Computed properties of Ba2HfZrP4 (P4mm)

This crystal was derived from Ba2HfZrN4 (P4mm; itself made from BaZrN2 by substitution) by replacing N by P.

How was it computed?
Structure relaxed by PBEsol in the program VASP. Relaxed separately: the machine-learned potential MACE-MPA-0.

Computing times, on virtual CPUs of a shared server
Method | k-points | One run
PBEsol (VASP) | 7×7×4 | 2.2 min on 2 CPUs
MACE-MPA-0 | n/a | under 1 s on 1 CPU
One run is the wall time to compute the 8-atom cell from scratch, at fixed geometry with those k-points, plus any analysis of its bands, orbitals and charges, which differs between methods.

A machine-learned potential finds that this structure, once disturbed, distorts and gains at least 17 meV per atom. The density of states is a broadened average over interpolated bands, and can be 20% or more from the value at the Fermi level itself. The formation energy's elemental references include orthorhombic P.

Where are the atoms?
Tetragonal, P4mm (No. 99), with a = 4.861 Å, c = 9.326 Å
P 1a (0, 0, 0.839), 1b (1/2, 1/2, 0.159), 2c (0, 1/2, 0.504)
Zr 1b (1/2, 1/2, 0.417)
Ba 1a (0, 0, 0.175), 1b (1/2, 1/2, 0.819)
Hf 1a (0, 0, 0.583)

What does the calculation predict?
Formation energy (eV/atom): PBEsol gives −1.109, MACE-MPA-0 gives −1.035
Volume per atom (Å³): PBEsol gives 27.55, MACE-MPA-0 gives 29.15
Density of states at E_F (states/eV per atom): PBEsol gives 0.06

It has no band gap in PBEsol, and the states at the Fermi level are mainly P p.

What is known of its stability?
At 0 K, MACE-MPA-0 finds it unstable against strain.